Relaxed structures: Pt2AuAg8

Films of Pt2AuAg8 with (100) faces were cut to different thicknesses. Each has the bulk's composition, and bare surfaces. Indices refer to the conventional cell of the ordered crystal (C2/m). The in-plane lattice was held at the bulk's, and all atoms relaxed.

Pt2AuAg8 (C2/m), relaxed in PBEsol:
{"group": "C2/m", "cell": {"a": 14.531, "b": 4.034, "c": 6.311, "beta": 104.48}, "sites": [["Ag", "4i", 0.0478, 0.5, 0.7276], ["Ag", "4i", 0.0923, 0, 0.4577], ["Ag", "4i", 0.1372, 0.5, 0.1859], ["Ag", "4i", 0.1836, 0, 0.9106], ["Au", "2a", 0, 0, 0], ["Pt", "4i", 0.2284, 0.5, 0.6315]]}

The (100) surface of Pt2AuAg8 (C2/m), 7.0 Å film, relaxed in r2SCAN:
11
Lattice="4.0869 0 0 0 6.3678 0 0 0 19.4052" pbc="T T F"
Pt 0 5.132 6.748
Ag 2.043 0.565 7.11
Ag 0 2.485 7.613
Ag 2.043 4.347 8.353
Ag 0 0.007 9.135
Au 2.043 1.866 9.703
Ag 0 3.724 10.27
Ag 2.043 5.752 11.052
Ag 0 1.246 11.792
Ag 2.043 3.166 12.296
Pt 0 4.968 12.657

The (100) surface of Pt2AuAg8 (C2/m), 7.0 Å film, relaxed in PBEsol:
11
Lattice="4.0342 0 0 0 6.3104 0 0 0 19.4052" pbc="T T F"
Pt 0 5.075 6.759
Ag 2.017 0.559 7.146
Ag 0 2.465 7.655
Ag 2.017 4.316 8.377
Ag 0 0 9.132
Au 2.017 1.849 9.703
Ag 0 3.698 10.273
Ag 2.017 5.692 11.028
Ag 0 1.233 11.75
Ag 2.017 3.138 12.259
Pt 0 4.933 12.646

The (100) surface of Pt2AuAg8 (C2/m), 14.0 Å film, relaxed in r2SCAN:
22
Lattice="4.0869 0 0 0 6.3678 0 0 0 26.4165" pbc="T T F"
Pt 0 5.144 6.676
Ag 2.043 0.584 7.025
Ag 0 2.513 7.58
Ag 2.043 4.377 8.312
Ag 0 0.015 9.046
Au 2.043 1.893 9.625
Ag 0 3.783 10.298
Ag 2.043 5.672 10.985
Ag 0 1.206 11.62
Ag 2.043 3.119 12.254
Pt 0 5.061 12.883
Pt 2.043 0.536 13.533
Ag 0 2.478 14.163
Ag 2.043 4.391 14.797
Ag 0 6.293 15.431
Ag 2.043 1.814 16.118
Au 0 3.704 16.792
Ag 2.043 5.582 17.371
Ag 0 1.22 18.105
Ag 2.043 3.084 18.837
Ag 0 5.013 19.391
Pt 2.043 0.453 19.741

The (100) surface of Pt2AuAg8 (C2/m), 14.0 Å film, relaxed in PBEsol:
22
Lattice="4.0342 0 0 0 6.3104 0 0 0 26.4165" pbc="T T F"
Pt 0 5.087 6.73
Ag 2.017 0.577 7.105
Ag 0 2.489 7.66
Ag 2.017 4.34 8.372
Ag 0 0.006 9.088
Au 2.017 1.873 9.666
Ag 0 3.748 10.331
Ag 2.017 5.621 11.003
Ag 0 1.197 11.633
Ag 2.017 3.09 12.262
Pt 0 5.013 12.887
Pt 2.017 0.533 13.529
Ag 0 2.457 14.155
Ag 2.017 4.349 14.783
Ag 0 6.236 15.413
Ag 2.017 1.798 16.085
Au 0 3.674 16.751
Ag 2.017 5.541 17.328
Ag 0 1.206 18.044
Ag 2.017 3.058 18.756
Ag 0 4.969 19.311
Pt 2.017 0.459 19.686

The (100) surface of Pt2AuAg8 (C2/m), 21.0 Å film, relaxed in r2SCAN:
33
Lattice="4.0869 0 0 0 6.3678 0 0 0 33.4278" pbc="T T F"
Pt 0 5.176 6.628
Ag 2.043 0.622 6.974
Ag 0 2.546 7.519
Ag 2.043 4.409 8.258
Ag 0 0.052 8.992
Au 2.043 1.929 9.571
Ag 0 3.82 10.251
Ag 2.043 5.705 10.929
Ag 0 1.242 11.565
Ag 2.043 3.16 12.199
Pt 0 5.104 12.845
Pt 2.043 0.562 13.475
Ag 0 2.505 14.095
Ag 2.043 4.424 14.753
Ag 0 6.318 15.397
Ag 2.043 1.829 16.037
Au 0 3.731 16.714
Ag 2.043 5.634 17.391
Ag 0 1.145 18.031
Ag 2.043 3.039 18.675
Ag 0 4.958 19.333
Pt 2.043 0.533 19.952
Pt 0 2.359 20.582
Ag 2.043 4.303 21.229
Ag 0 6.221 21.863
Ag 2.043 1.757 22.499
Ag 0 3.643 23.177
Au 2.043 5.534 23.857
Ag 0 1.043 24.436
Ag 2.043 3.054 25.169
Ag 0 4.916 25.909
Ag 2.043 0.473 26.453
Pt 0 2.287 26.8

The (100) surface of Pt2AuAg8 (C2/m), 21.0 Å film, relaxed in PBEsol:
33
Lattice="4.0342 0 0 0 6.3104 0 0 0 33.4278" pbc="T T F"
Pt 0 5.112 6.731
Ag 2.017 0.608 7.102
Ag 0 2.517 7.648
Ag 2.017 4.368 8.369
Ag 0 0.039 9.081
Au 2.017 1.905 9.66
Ag 0 3.782 10.33
Ag 2.017 5.652 10.993
Ag 0 1.23 11.625
Ag 2.017 3.127 12.252
Pt 0 5.052 12.892
Pt 2.017 0.557 13.514
Ag 0 2.481 14.133
Ag 2.017 4.379 14.781
Ag 0 6.257 15.417
Ag 2.017 1.81 16.049
Au 0 3.698 16.714
Ag 2.017 5.585 17.379
Ag 0 1.138 18.011
Ag 2.017 3.017 18.647
Ag 0 4.915 19.295
Pt 2.017 0.528 19.914
Pt 0 2.344 20.536
Ag 2.017 4.268 21.176
Ag 0 6.166 21.803
Ag 2.017 1.743 22.435
Ag 0 3.614 23.097
Au 2.017 5.49 23.768
Ag 0 1.046 24.347
Ag 2.017 3.027 25.059
Ag 0 4.878 25.779
Ag 2.017 0.477 26.326
Pt 0 2.284 26.697
